Relaxed structures: CoNiGeSi

Biaxial strain was applied to CoNiGeSi in the (001) plane. Positive strain is tensile. Indices refer to the conventional cell of the ordered crystal (Pm). The atoms and the rest of the lattice relaxed, so that the only stress is the imposed one.

CoNiGeSi (Pm), relaxed in r2SCAN (VASP):
{"group": "Pm", "cell": {"a": 5.163, "b": 3.285, "c": 5.837, "beta": 90.13}, "sites": [["Co", "1a", 0.0011, 0, 0.2078], ["Co", "1b", 0.4921, 0.5, 0.6869], ["Ge", "1a", 0.6872, 0, 0.9197], ["Ge", "1b", 0.3072, 0.5, 0.0799], ["Ni", "1a", 0.5095, 0, 0.3146], ["Ni", "1b", 0.9973, 0.5, 0.794], ["Si", "1a", 0.1888, 0, 0.5726], ["Si", "1b", 0.8168, 0.5, 0.4244]]}

CoNiGeSi (Pm), relaxed in PBEsol (VASP):
{"group": "Pm", "cell": {"a": 5.223, "b": 3.226, "c": 5.814, "beta": 90.08}, "sites": [["Co", "1a", 0.0009, 0, 0.2041], ["Co", "1b", 0.4914, 0.5, 0.6849], ["Ge", "1a", 0.6874, 0, 0.9203], ["Ge", "1b", 0.307, 0.5, 0.0798], ["Ni", "1a", 0.5107, 0, 0.3165], ["Ni", "1b", 0.9973, 0.5, 0.7973], ["Si", "1a", 0.1892, 0, 0.5717], ["Si", "1b", 0.8162, 0.5, 0.4255]]}

CoNiGeSi (Pm), -1% biaxial strain in the (001) plane, relaxed in r2SCAN (VASP):
{"group": "Pm", "cell": {"a": 5.111, "b": 3.252, "c": 5.894, "beta": 90.22}, "sites": [["Co", "1a", 0.0011, 0, 0.2093], ["Co", "1b", 0.4925, 0.5, 0.6874], ["Ge", "1a", 0.6876, 0, 0.9215], ["Ge", "1b", 0.3066, 0.5, 0.0781], ["Ni", "1a", 0.509, 0, 0.3138], ["Ni", "1b", 0.9973, 0.5, 0.7925], ["Si", "1a", 0.1893, 0, 0.5714], ["Si", "1b", 0.8166, 0.5, 0.4259]]}

CoNiGeSi (Pm), -1% biaxial strain in the (001) plane, relaxed in PBEsol (VASP):
{"group": "Pm", "cell": {"a": 5.171, "b": 3.194, "c": 5.874, "beta": 90.19}, "sites": [["Co", "1a", 0.0008, 0, 0.2056], ["Co", "1b", 0.492, 0.5, 0.6854], ["Ge", "1a", 0.6877, 0, 0.9224], ["Ge", "1b", 0.3064, 0.5, 0.0778], ["Ni", "1a", 0.51, 0, 0.3157], ["Ni", "1b", 0.9974, 0.5, 0.7958], ["Si", "1a", 0.1897, 0, 0.5703], ["Si", "1b", 0.816, 0.5, 0.4271]]}

CoNiGeSi (Pm), -0.5% biaxial strain in the (001) plane, relaxed in r2SCAN (VASP):
{"group": "Pm", "cell": {"a": 5.137, "b": 3.268, "c": 5.865, "beta": 90.17}, "sites": [["Co", "1a", 0.0011, 0, 0.2085], ["Co", "1b", 0.4923, 0.5, 0.6871], ["Ge", "1a", 0.6873, 0, 0.9206], ["Ge", "1b", 0.3069, 0.5, 0.079], ["Ni", "1a", 0.5093, 0, 0.3142], ["Ni", "1b", 0.9973, 0.5, 0.7933], ["Si", "1a", 0.189, 0, 0.572], ["Si", "1b", 0.8167, 0.5, 0.4252]]}

CoNiGeSi (Pm), -0.5% biaxial strain in the (001) plane, relaxed in PBEsol (VASP):
{"group": "Pm", "cell": {"a": 5.197, "b": 3.21, "c": 5.844, "beta": 90.13}, "sites": [["Co", "1a", 0.0009, 0, 0.2048], ["Co", "1b", 0.4917, 0.5, 0.6851], ["Ge", "1a", 0.6875, 0, 0.9214], ["Ge", "1b", 0.3067, 0.5, 0.0788], ["Ni", "1a", 0.5103, 0, 0.3161], ["Ni", "1b", 0.9973, 0.5, 0.7966], ["Si", "1a", 0.1895, 0, 0.571], ["Si", "1b", 0.8161, 0.5, 0.4263]]}

CoNiGeSi (Pm), +0.5% biaxial strain in the (001) plane, relaxed in r2SCAN (VASP):
{"group": "Pm", "cell": {"a": 5.189, "b": 3.301, "c": 5.81, "beta": 90.08}, "sites": [["Co", "1a", 0.0011, 0, 0.2071], ["Co", "1b", 0.492, 0.5, 0.6867], ["Ge", "1a", 0.687, 0, 0.9188], ["Ge", "1b", 0.3074, 0.5, 0.0808], ["Ni", "1a", 0.5097, 0, 0.3149], ["Ni", "1b", 0.9973, 0.5, 0.7947], ["Si", "1a", 0.1886, 0, 0.5732], ["Si", "1b", 0.8169, 0.5, 0.4237]]}

CoNiGeSi (Pm), +0.5% biaxial strain in the (001) plane, relaxed in PBEsol (VASP):
{"group": "Pm", "cell": {"a": 5.249, "b": 3.242, "c": 5.785, "beta": 90.03}, "sites": [["Co", "1a", 0.0009, 0, 0.2034], ["Co", "1b", 0.4911, 0.5, 0.6846], ["Ge", "1a", 0.6873, 0, 0.9193], ["Ge", "1b", 0.3072, 0.5, 0.0807], ["Ni", "1a", 0.511, 0, 0.3169], ["Ni", "1b", 0.9972, 0.5, 0.798], ["Si", "1a", 0.189, 0, 0.5723], ["Si", "1b", 0.8162, 0.5, 0.4247]]}

CoNiGeSi (Pm), +1% biaxial strain in the (001) plane, relaxed in r2SCAN (VASP):
{"group": "Pm", "cell": {"a": 5.214, "b": 3.318, "c": 5.783, "beta": 90.04}, "sites": [["Co", "1a", 0.001, 0, 0.2065], ["Co", "1b", 0.492, 0.5, 0.6865], ["Ge", "1a", 0.6871, 0, 0.918], ["Ge", "1b", 0.3077, 0.5, 0.0816], ["Ni", "1a", 0.5097, 0, 0.3152], ["Ni", "1b", 0.9974, 0.5, 0.7953], ["Si", "1a", 0.1883, 0, 0.5738], ["Si", "1b", 0.8169, 0.5, 0.423]]}

CoNiGeSi (Pm), +1% biaxial strain in the (001) plane, relaxed in PBEsol (VASP):
{"group": "Pm", "cell": {"a": 5.275, "b": 3.258, "c": 5.757, "beta": 90.02}, "sites": [["Co", "1a", 0.0009, 0, 0.7972], ["Co", "1b", 0.4909, 0.5, 0.3156], ["Ge", "1a", 0.6873, 0, 0.0817], ["Ge", "1b", 0.3073, 0.5, 0.9183], ["Ni", "1a", 0.5113, 0, 0.6828], ["Ni", "1b", 0.9972, 0.5, 0.2014], ["Si", "1a", 0.1888, 0, 0.427], ["Si", "1b", 0.8162, 0.5, 0.576]]}

CoNiGeSi (Pm), +1% biaxial strain in the (001) plane, other dimensions held, relaxed in r2SCAN (VASP):
{"group": "Pm", "cell": {"a": 5.214, "b": 3.318, "c": 5.836, "beta": 90.13}, "sites": [["Co", "1a", 0.0005, 0, 0.208], ["Co", "1b", 0.4925, 0.5, 0.6871], ["Ge", "1a", 0.6877, 0, 0.9188], ["Ge", "1b", 0.3068, 0.5, 0.0807], ["Ni", "1a", 0.5091, 0, 0.3146], ["Ni", "1b", 0.9979, 0.5, 0.7939], ["Si", "1a", 0.1892, 0, 0.5731], ["Si", "1b", 0.8162, 0.5, 0.4238]]}

CoNiGeSi (Pm), +1% biaxial strain in the (001) plane, other dimensions held, relaxed in PBEsol (VASP):
{"group": "Pm", "cell": {"a": 5.275, "b": 3.258, "c": 5.814, "beta": 90.08}, "sites": [["Co", "1a", 0.0004, 0, 0.2042], ["Co", "1b", 0.4917, 0.5, 0.6849], ["Ge", "1a", 0.6879, 0, 0.9193], ["Ge", "1b", 0.3065, 0.5, 0.0807], ["Ni", "1a", 0.5105, 0, 0.3166], ["Ni", "1b", 0.9977, 0.5, 0.7972], ["Si", "1a", 0.1897, 0, 0.5722], ["Si", "1b", 0.8156, 0.5, 0.4247]]}
